Relaxed structures: Nb3W2Mo

A uniaxial stress strained Nb3W2Mo along [11-20]. Positive strain is tensile. The atoms and the rest of the lattice relaxed, so that the only stress is the imposed one.

Nb3W2Mo (P3m1), -1.6% uniaxial strain along [11-20], relaxed in PBE (VASP):
{"group": "Cm", "cell": {"a": 7.954, "b": 4.495, "c": 5.646, "beta": 90.29}, "sites": [["Mo", "2a", 0.3332, 0, 0.8309], ["Nb", "2a", 0, 0, 0.5005], ["Nb", "2a", 0.1667, 0.5, 0.1683], ["Nb", "2a", 0.4996, 0.5, 0.9967], ["W", "2a", 0.1671, 0.5, 0.6687], ["W", "2a", 0.3333, 0, 0.3349]]}

Nb3W2Mo (P3m1), -0.8% uniaxial strain along [11-20], relaxed in PBE (VASP):
{"group": "Cm", "cell": {"a": 7.933, "b": 4.532, "c": 5.627, "beta": 90.14}, "sites": [["Mo", "2a", 0.3333, 0, 0.8309], ["Nb", "2a", 0, 0, 0.5004], ["Nb", "2a", 0.1667, 0.5, 0.1684], ["Nb", "2a", 0.4998, 0.5, 0.9967], ["W", "2a", 0.1669, 0.5, 0.6687], ["W", "2a", 0.3333, 0, 0.3349]]}

Nb3W2Mo (P3m1), +0.8% uniaxial strain along [11-20], relaxed in PBE (VASP):
{"group": "Cm", "cell": {"a": 7.893, "b": 4.605, "c": 5.591, "beta": 90.12}, "sites": [["Mo", "2a", 0.1666, 0.5, 0.831], ["Nb", "2a", 0, 0, 0.5003], ["Nb", "2a", 0.3334, 0, 0.1685], ["Nb", "2a", 0.4998, 0.5, 0.9967], ["W", "2a", 0.1666, 0.5, 0.3348], ["W", "2a", 0.3336, 0, 0.6688]]}

Nb3W2Mo (P3m1), +1.6% uniaxial strain along [11-20], relaxed in PBE (VASP):
{"group": "Cm", "cell": {"a": 7.873, "b": 4.641, "c": 5.574, "beta": 90.25}, "sites": [["Mo", "2a", 0.1665, 0.5, 0.831], ["Nb", "2a", 0, 0, 0.5002], ["Nb", "2a", 0.3334, 0, 0.1686], ["Nb", "2a", 0.4997, 0.5, 0.9967], ["W", "2a", 0.1666, 0.5, 0.3347], ["W", "2a", 0.3338, 0, 0.6688]]}

Nb3W2Mo (P3m1), +1.6% uniaxial strain along [11-20], other dimensions held, relaxed in PBE (VASP):
{"group": "Cm", "cell": {"a": 7.912, "b": 4.641, "c": 5.609, "beta": 90.0}, "sites": [["Mo", "2a", 0.1665, 0.5, 0.8308], ["Nb", "2a", 0, 0, 0.5002], ["Nb", "2a", 0.3334, 0, 0.1688], ["Nb", "2a", 0.4997, 0.5, 0.9966], ["W", "2a", 0.1666, 0.5, 0.3348], ["W", "2a", 0.3337, 0, 0.6689]]}
